Relaxed structures: Fe

Biaxial strain was applied to pure Fe in the (110) plane. Positive strain is tensile. The atoms and the rest of the lattice relaxed, so that the only stress is the imposed one.

Fe (Im-3m), spin-polarized, relaxed in OFR2 (VASP):
{"group": "Im-3m", "cell": {"a": 2.793}, "sites": [["Fe", "2a", 0, 0, 0]]}

Fe (Im-3m), +1% biaxial strain in the (110) plane, spin-polarized, relaxed in PBEsol (VASP):
{"group": "Fmmm", "cell": {"a": 2.812, "b": 3.908, "c": 3.977}, "sites": [["Fe", "4a", 0, 0, 0]]}

Fe (Im-3m), +1% biaxial strain in the (110) plane, spin-polarized, relaxed in LDA (GPAW):
{"group": "Fmmm", "cell": {"a": 2.785, "b": 3.869, "c": 3.938}, "sites": [["Fe", "4a", 0, 0, 0]]}

Fe (Im-3m), +1% biaxial strain in the (110) plane, spin-polarized, relaxed in OFR2 (VASP):
{"group": "Fmmm", "cell": {"a": 2.821, "b": 3.918, "c": 3.989}, "sites": [["Fe", "4a", 0, 0, 0]]}

Fe (Im-3m), +2% biaxial strain in the (110) plane, spin-polarized, relaxed in PBEsol (VASP):
{"group": "Fmmm", "cell": {"a": 2.84, "b": 3.879, "c": 4.017}, "sites": [["Fe", "4a", 0, 0, 0]]}

Fe (Im-3m), +2% biaxial strain in the (110) plane, spin-polarized, relaxed in LDA (GPAW):
{"group": "Fmmm", "cell": {"a": 2.812, "b": 3.839, "c": 3.977}, "sites": [["Fe", "4a", 0, 0, 0]]}

Fe (Im-3m), +2% biaxial strain in the (110) plane, spin-polarized, relaxed in OFR2 (VASP):
{"group": "Fmmm", "cell": {"a": 2.849, "b": 3.884, "c": 4.029}, "sites": [["Fe", "4a", 0, 0, 0]]}

Fe (Im-3m), +3% biaxial strain in the (110) plane, spin-polarized, relaxed in PBEsol (VASP):
{"group": "Fmmm", "cell": {"a": 2.868, "b": 3.85, "c": 4.056}, "sites": [["Fe", "4a", 0, 0, 0]]}

Fe (Im-3m), +3% biaxial strain in the (110) plane, spin-polarized, relaxed in LDA (GPAW):
{"group": "Fmmm", "cell": {"a": 2.84, "b": 3.809, "c": 4.016}, "sites": [["Fe", "4a", 0, 0, 0]]}

Fe (Im-3m), +3% biaxial strain in the (110) plane, spin-polarized, relaxed in OFR2 (VASP):
{"group": "Fmmm", "cell": {"a": 2.877, "b": 3.85, "c": 4.068}, "sites": [["Fe", "4a", 0, 0, 0]]}

Fe (Im-3m), +3% biaxial strain in the (110) plane, other dimensions held, spin-polarized, relaxed in PBEsol (VASP):
{"group": "Fmmm", "cell": {"a": 2.868, "b": 3.938, "c": 4.056}, "sites": [["Fe", "4a", 0, 0, 0]]}

Fe (Im-3m), +3% biaxial strain in the (110) plane, other dimensions held, spin-polarized, relaxed in LDA (GPAW):
{"group": "Fmmm", "cell": {"a": 2.84, "b": 3.899, "c": 4.016}, "sites": [["Fe", "4a", 0, 0, 0]]}

Fe (Im-3m), +3% biaxial strain in the (110) plane, other dimensions held, spin-polarized, relaxed in OFR2 (VASP):
{"group": "Fmmm", "cell": {"a": 2.877, "b": 3.95, "c": 4.068}, "sites": [["Fe", "4a", 0, 0, 0]]}
